Crystal record: GaBP2 (P-3m1)

GaBP2 was built from AlBN2 (P-3m1; itself made from BN by substitution) by replacing N by P, then replacing Al by Ga.

How was it computed?
r2SCAN+rVV10: meta-GGA DFT (our DFT code), gave the structure
rVV10: plane-wave DFT (our DFT code), relaxed for itself

Computing times, on virtual CPUs of a shared Intel Xeon (Granite Rapids) server
Method | k-points | One run
r2SCAN+rVV10 (our DFT code) | 13×13×3 | 78 s on 1 CPU
r2SCAN+rVV10 (VASP) | 13×13×3 | not given
rVV10 (our DFT code) | 13×13×3 | 36 s on 1 CPU
r2SCAN (our DFT code) | 13×13×3 | 22 s on 1 CPU
One run is the wall time to compute the 8-atom cell from scratch, at fixed geometry with those k-points, plus any analysis of its bands, orbitals and charges, which differs between methods.

A machine-learned potential finds that this structure, once disturbed, distorts and gains at least 223 meV per atom. The formation energy's elemental references include orthorhombic P. The density of states is a broadened average over interpolated bands, and can be 20% or more from the value at the Fermi level itself.

Where are the atoms?
The crystal is trigonal (P-3m1). Its primitive cell in extended XYZ format, in Å:
8
Lattice="3.2159 0 0 -1.608 2.7851 0 0 0 12.8352" pbc="T T T"
B 0 1.857 3.438
B 1.608 0.928 9.397
P 0 0 8.784
P 0 0 0
P 0 0 4.051
P 0 0 6.418
Ga 0 1.857 11.246
Ga 1.608 0.928 1.589

What does the calculation predict?
Method | Formation energy (eV/atom) | Volume per atom (Å³) | Density of states at E_F (states/eV per atom)
r2SCAN+rVV10 | 0.249 | 14.37 | 0.28
rVV10 | 0.264 | 15.85 | 0.37

It has no band gap in r2SCAN+rVV10.

What is known of its stability?
In r2SCAN+rVV10 it is unstable against its elements.